Tetragonal Nb5MoCu4 from first principles

This crystal was built from Nb5MoRu4 (P4/mmm) by replacing Ru by Cu.

The geometry is from r2SCAN (VASP, 500 eV cutoff) under symmetry constraints. Values from PBEsol (Quantum ESPRESSO) and the machine-learned potential SevenNet-l3i5 follow a separate relaxation.

Computing times, on virtual CPUs of a shared Intel Xeon server
Method | k-points | One run
r2SCAN (VASP) | 10×10×2 | not given
PBEsol (Quantum ESPRESSO) | 10×10×2 | 4.3 min on 8 CPUs
SevenNet-l3i5 | n/a | under 1 s on 1 CPU
One run is the wall time to compute the 10-atom cell from scratch, at fixed geometry with those k-points, plus any analysis of its bands, orbitals and charges, which differs between methods.

A machine-learned potential finds that this structure, once disturbed, distorts and gains at least 18 meV per atom. The density of states is a broadened average over interpolated bands, and can be 20% or more from the value at the Fermi level itself.

Formation energy (eV/atom): r2SCAN gives 0.110, PBEsol gives 0.099, SevenNet-l3i5 gives 0.131
Volume per atom (Å³): r2SCAN gives 15.31, PBEsol gives 14.94, SevenNet-l3i5 gives 15.65
Bulk modulus (GPa): SevenNet-l3i5 gives 162
Density of states at E_F (states/eV per atom): r2SCAN gives 0.74, PBEsol gives 0.77

It has no band gap in r2SCAN, and the states at the Fermi level are mainly Nb d.

At 0 K, SevenNet-l3i5 finds a vibration that is very soft or unstable. In r2SCAN it is unstable against its elements.

The crystal is tetragonal, P4/mmm (No. 123), with a = 3.302 Å, c = 14.041 Å. Its sites are Nb 1a (0, 0, 0), 2g (0, 0, 0.1913), 2g (0, 0, 0.3930); Mo 1d (1/2, 1/2, 1/2); Cu 2h (1/2, 1/2, 0.0983), 2h (1/2, 1/2, 0.2918).